Relaxed structures: WGeSi

In WGeSi, a fraction x of the W atoms was replaced by Ta. Every composition used one cell of 12 atoms with 4 of these sites, and the atoms and the lattice relaxed.

TaW3Ge4Si4 (Cm), relaxed in PBEsol:
{"group": "Cm", "cell": {"a": 8.703, "b": 3.259, "c": 12.722, "beta": 107.26}, "sites": [["Ge", "2a", 0.0038, 0.5, 0.1714], ["Ge", "2a", 0.2514, 0, 0.9166], ["Ge", "2a", 0.495, 0, 0.8309], ["Ge", "2a", 0.4974, 0.5, 0.661], ["Si", "2a", 0.0015, 0, 0.3377], ["Si", "2a", 0.2439, 0, 0.5787], ["Si", "2a", 0.251, 0.5, 0.0902], ["Si", "2a", 0.2518, 0.5, 0.4158], ["Ta", "2a", 0.0031, 0, 0.0032], ["W", "2a", 0.2465, 0.5, 0.742], ["W", "2a", 0.2551, 0, 0.2565], ["W", "2a", 0.4995, 0, 0.4959]]}

TaWGe2Si2 (Cm), relaxed in r2SCAN:
{"group": "Cm", "cell": {"a": 8.781, "b": 3.29, "c": 12.828, "beta": 107.32}, "sites": [["Ge", "2a", 0.0031, 0.5, 0.1706], ["Ge", "2a", 0.2522, 0, 0.9173], ["Ge", "2a", 0.4959, 0, 0.8315], ["Ge", "2a", 0.4997, 0.5, 0.663], ["Si", "2a", 0.2469, 0, 0.581], ["Si", "2a", 0.2486, 0.5, 0.4137], ["Si", "2a", 0.2505, 0.5, 0.0897], ["Si", "2a", 0.4987, 0.5, 0.3347], ["Ta", "2a", 0.0037, 0, 0.0034], ["Ta", "2a", 0.4985, 0, 0.4963], ["W", "2a", 0.2484, 0.5, 0.745], ["W", "2a", 0.2539, 0, 0.2538]]}

TaWGe2Si2 (Cm), relaxed in PBEsol:
{"group": "Cm", "cell": {"a": 8.776, "b": 3.275, "c": 12.793, "beta": 107.54}, "sites": [["Ge", "2a", 0.0029, 0.5, 0.1704], ["Ge", "2a", 0.252, 0, 0.9173], ["Ge", "2a", 0.4962, 0, 0.8317], ["Ge", "2a", 0.4993, 0.5, 0.6631], ["Si", "2a", 0.247, 0, 0.581], ["Si", "2a", 0.2485, 0.5, 0.414], ["Si", "2a", 0.2508, 0.5, 0.0893], ["Si", "2a", 0.499, 0.5, 0.3346], ["Ta", "2a", 0.0036, 0, 0.0033], ["Ta", "2a", 0.4985, 0, 0.4964], ["W", "2a", 0.2484, 0.5, 0.7453], ["W", "2a", 0.2538, 0, 0.2536]]}

Ta3WGe4Si4 (Cm), relaxed in PBEsol:
{"group": "Cm", "cell": {"a": 8.837, "b": 3.296, "c": 12.859, "beta": 107.82}, "sites": [["Ge", "2a", 0.0016, 0.5, 0.1699], ["Ge", "2a", 0.2525, 0, 0.9181], ["Ge", "2a", 0.4946, 0.5, 0.6599], ["Ge", "2a", 0.4974, 0, 0.833], ["Si", "2a", 0.0044, 0, 0.3391], ["Si", "2a", 0.242, 0, 0.5763], ["Si", "2a", 0.2505, 0.5, 0.0875], ["Si", "2a", 0.253, 0.5, 0.4178], ["Ta", "2a", 0.0037, 0, 0.0035], ["Ta", "2a", 0.2459, 0.5, 0.7436], ["Ta", "2a", 0.2552, 0, 0.2552], ["W", "2a", 0.499, 0, 0.496]]}

TaGeSi (Cm), relaxed in r2SCAN:
{"group": "Cm", "cell": {"a": 8.942, "b": 3.318, "c": 12.995, "beta": 107.83}, "sites": [["Ge", "2a", 0.0008, 0.5, 0.1695], ["Ge", "2a", 0.2533, 0, 0.9192], ["Ge", "2a", 0.4968, 0.5, 0.6617], ["Ge", "2a", 0.4983, 0, 0.8334], ["Si", "2a", 0.0026, 0, 0.3365], ["Si", "2a", 0.2456, 0, 0.578], ["Si", "2a", 0.2492, 0.5, 0.4162], ["Si", "2a", 0.2497, 0.5, 0.0868], ["Ta", "2a", 0.0041, 0, 0.0035], ["Ta", "2a", 0.248, 0.5, 0.7457], ["Ta", "2a", 0.2535, 0, 0.2532], ["Ta", "2a", 0.4982, 0, 0.4963]]}

TaGeSi (Cm), relaxed in PBEsol:
{"group": "Cm", "cell": {"a": 8.931, "b": 3.302, "c": 12.95, "beta": 108.08}, "sites": [["Ge", "2a", 0.0009, 0.5, 0.1694], ["Ge", "2a", 0.2531, 0, 0.9191], ["Ge", "2a", 0.4967, 0.5, 0.662], ["Ge", "2a", 0.4984, 0, 0.8333], ["Si", "2a", 0.0026, 0, 0.3362], ["Si", "2a", 0.2458, 0, 0.5783], ["Si", "2a", 0.249, 0.5, 0.4162], ["Si", "2a", 0.25, 0.5, 0.0867], ["Ta", "2a", 0.004, 0, 0.0033], ["Ta", "2a", 0.248, 0.5, 0.7459], ["Ta", "2a", 0.2535, 0, 0.2531], ["Ta", "2a", 0.4982, 0, 0.4964]]}
